Computed properties of SrHgBi (P63/mmc)

SrHgBi was built from SrAgBi (P63/mmc) by replacing Ag by Hg.

How was it computed?
The geometry is from PBE (VASP, 450 eV cutoff) under symmetry constraints. Values from the machine-learned potential PET-OMAD-S follow a separate relaxation.

Computing times, on virtual CPUs of a shared server
Method | k-points | One run
PBE (VASP) | 9×9×4 | 3.6 min on 1 CPU
LAK (VASP) | 9×9×4 | 7.3 min on 2 CPUs
PET-OMAD-S | n/a | under 1 s on 1 CPU
One run is the wall time to compute the 6-atom cell from scratch, at fixed geometry with those k-points, plus any analysis of its bands, orbitals and charges, which differs between methods.

A machine-learned potential finds that this structure, once disturbed, distorts and gains at least 22 meV per atom. The density of states is a broadened average over interpolated bands, and can be 20% or more from the value at the Fermi level itself.

Where are the atoms?
The crystal is hexagonal (P63/mmc). Its primitive cell in POSCAR format:
SrHgBi
1.0
5.3155 0 0
-2.6578 4.6034 0
0 0 8.151
Sr Hg Bi
2 2 2
Direct
0 0 0
0 0 0.5
0.3333 0.6667 0.25
0.6667 0.3333 0.75
0.3333 0.6667 0.75
0.6667 0.3333 0.25

What does the calculation predict?
Formation energy (eV/atom): PBE gives −0.528, PET-OMAD-S gives −0.601
Volume per atom (Å³): PBE gives 33.24, PET-OMAD-S gives 31.29
Density of states at E_F (states/eV per atom): PBE gives 0.47

It has no band gap in PBE.

What is known of its stability?
At 0 K, PET-OMAD-S finds almost no stiffness against one strain.